Relaxed structures: Ti4Ru5Al

Films of Ti4Ru5Al with (101) faces were cut to different thicknesses. Each has the bulk's composition, and bare surfaces. Indices refer to the conventional cell of the ordered crystal (P4/mmm). On the cubic axes of the simpler crystal in which Al and Ti aren't told apart, (101) is of the type {510}. The in-plane lattice was held at the bulk's, and all atoms relaxed.

The (101) surface of Ti4Ru5Al (P4/mmm), 6.0 Å film, relaxed in r2SCAN:
20
Lattice="15.5088 0 0 0 3.0563 0 0 0 18.366" pbc="T T F"
Ti 1.274 0 6.625
Ru 9.261 1.528 6.713
Ti 4.464 0 7.225
Ru 12.277 1.528 7.301
Ru 15.283 1.528 7.668
Al 7.516 0 7.758
Ti 10.393 0 8.181
Ru 2.711 1.528 8.177
Ru 5.672 1.528 8.747
Ti 13.398 0 8.771
Ti 0.906 0 9.595
Ru 8.632 1.528 9.619
Ti 3.911 0 10.186
Ru 11.593 1.528 10.189
Al 6.788 0 10.608
Ru 14.529 1.528 10.698
Ti 9.839 0 11.142
Ru 2.027 1.528 11.065
Ti 13.029 0 11.741
Ru 5.043 1.528 11.653

The (101) surface of Ti4Ru5Al (P4/mmm), 6.0 Å film, relaxed in PBEsol:
20
Lattice="15.4174 0 0 0 3.039 0 0 0 18.366" pbc="T T F"
Ti 1.281 0 6.636
Ru 9.241 1.519 6.714
Ti 4.449 0 7.241
Ru 12.216 1.519 7.312
Al 7.468 0 7.725
Ru 15.19 1.519 7.669
Ti 10.341 0 8.191
Ru 2.692 1.519 8.188
Ti 13.325 0 8.782
Ru 5.64 1.519 8.764
Ti 0.894 0 9.584
Ru 8.58 1.519 9.602
Ti 3.879 0 10.175
Ru 11.527 1.519 10.178
Al 6.751 0 10.641
Ru 14.447 1.519 10.697
Ti 9.77 0 11.125
Ru 2.004 1.519 11.054
Ti 12.938 0 11.73
Ru 4.978 1.519 11.652

The (101) surface of Ti4Ru5Al (P4/mmm), 8.9 Å film, relaxed in r2SCAN:
30
Lattice="15.5088 0 0 0 3.0563 0 0 0 21.3454" pbc="T T F"
Ti 1.296 0 6.576
Ru 9.275 1.528 6.704
Ti 4.486 0 7.224
Ru 12.292 1.528 7.289
Ru 15.3 1.528 7.653
Al 7.523 0 7.756
Ti 10.396 0 8.196
Ru 2.712 1.528 8.192
Ti 13.385 0 8.797
Ru 5.67 1.528 8.779
Ti 0.866 0 9.515
Ru 8.614 1.528 9.544
Ti 3.914 0 10.137
Ru 11.609 1.528 10.136
Al 6.851 0 10.673
Ru 14.605 1.528 10.673
Ti 9.787 0 11.208
Ru 2.092 1.528 11.21
Ti 12.835 0 11.831
Ru 5.087 1.528 11.802
Ti 0.316 0 12.548
Ru 8.031 1.528 12.566
Ti 3.305 0 13.149
Ru 10.989 1.528 13.153
Al 6.178 0 13.589
Ru 13.91 1.528 13.692
Ti 9.215 0 14.122
Ru 1.409 1.528 14.057
Ru 4.426 1.528 14.642
Ti 12.405 0 14.77

The (101) surface of Ti4Ru5Al (P4/mmm), 8.9 Å film, relaxed in PBEsol:
30
Lattice="15.4174 0 0 0 3.039 0 0 0 21.3454" pbc="T T F"
Ti 1.3 0 6.604
Ru 9.253 1.519 6.715
Ti 4.459 0 7.246
Ru 12.23 1.519 7.309
Al 7.473 0 7.727
Ru 15.207 1.519 7.668
Ti 10.344 0 8.212
Ru 2.692 1.519 8.222
Ti 13.313 0 8.813
Ru 5.637 1.519 8.798
Ti 0.864 0 9.522
Ru 8.563 1.519 9.535
Ti 3.894 0 10.149
Ru 11.544 1.519 10.134
Al 6.81 0 10.673
Ru 14.519 1.519 10.673
Ti 9.726 0 11.196
Ru 2.076 1.519 11.211
Ti 12.756 0 11.823
Ru 5.057 1.519 11.811
Ti 0.308 0 12.532
Ru 7.984 1.519 12.547
Ti 3.276 0 13.133
Ru 10.928 1.519 13.124
Al 6.147 0 13.619
Ru 13.83 1.519 13.677
Ru 1.39 1.519 14.036
Ti 9.161 0 14.099
Ru 4.367 1.519 14.631
Ti 12.32 0 14.741

The (101) surface of Ti4Ru5Al (P4/mmm), 11.9 Å film, relaxed in r2SCAN:
40
Lattice="15.5088 0 0 0 3.0563 0 0 0 24.3248" pbc="T T F"
Ti 1.302 0 6.567
Ru 9.298 1.528 6.683
Ti 4.5 0 7.208
Ru 12.305 1.528 7.275
Al 7.541 0 7.748
Ru 15.305 1.528 7.658
Ti 10.399 0 8.195
Ru 2.719 1.528 8.188
Ti 13.379 0 8.803
Ru 5.672 1.528 8.761
Ti 0.875 0 9.497
Ru 8.621 1.528 9.52
Ti 3.942 0 10.123
Ru 11.615 1.528 10.118
Al 6.863 0 10.678
Ru 14.618 1.528 10.679
Ti 9.766 0 11.226
Ru 2.098 1.528 11.232
Ti 12.798 0 11.836
Ru 5.077 1.528 11.83
Ti 0.301 0 12.489
Ru 8.021 1.528 12.495
Ti 3.333 0 13.099
Ru 11.001 1.528 13.093
Al 6.236 0 13.647
Ru 13.99 1.528 13.646
Ti 9.157 0 14.202
Ru 1.484 1.528 14.207
Ti 12.223 0 14.828
Ru 4.478 1.528 14.805
Ti 15.229 0 15.522
Ru 7.426 1.528 15.564
Ti 2.699 0 16.13
Ru 10.379 1.528 16.137
Al 5.558 0 16.577
Ru 13.302 1.528 16.667
Ru 0.793 1.528 17.049
Ti 8.599 0 17.117
Ru 3.801 1.528 17.642
Ti 11.796 0 17.758

The (101) surface of Ti4Ru5Al (P4/mmm), 11.9 Å film, relaxed in PBEsol:
40
Lattice="15.4174 0 0 0 3.039 0 0 0 24.3248" pbc="T T F"
Ti 1.299 0 6.603
Ru 9.276 1.519 6.705
Ti 4.467 0 7.235
Ru 12.244 1.519 7.307
Al 7.491 0 7.728
Ru 15.209 1.519 7.683
Ti 10.349 0 8.219
Ru 2.697 1.519 8.226
Ti 13.306 0 8.831
Ru 5.638 1.519 8.785
Ti 0.873 0 9.517
Ru 8.57 1.519 9.521
Ti 3.916 0 10.138
Ru 11.549 1.519 10.128
Al 6.819 0 10.68
Ru 14.532 1.519 10.689
Ti 9.709 0 11.221
Ru 2.085 1.519 11.246
Ti 12.722 0 11.839
Ru 5.044 1.519 11.839
Ti 0.299 0 12.486
Ru 7.977 1.519 12.486
Ti 3.313 0 13.104
Ru 10.936 1.519 13.079
Al 6.202 0 13.645
Ru 13.906 1.519 13.635
Ti 9.105 0 14.187
Ru 1.472 1.519 14.197
Ti 12.148 0 14.808
Ru 4.451 1.519 14.804
Ti 15.132 0 15.494
Ru 7.383 1.519 15.54
Ti 2.672 0 16.105
Ru 10.324 1.519 16.099
Al 5.53 0 16.597
Ru 13.23 1.519 16.642
Ru 0.777 1.519 17.018
Ti 8.554 0 17.089
Ru 3.745 1.519 17.62
Ti 11.722 0 17.721
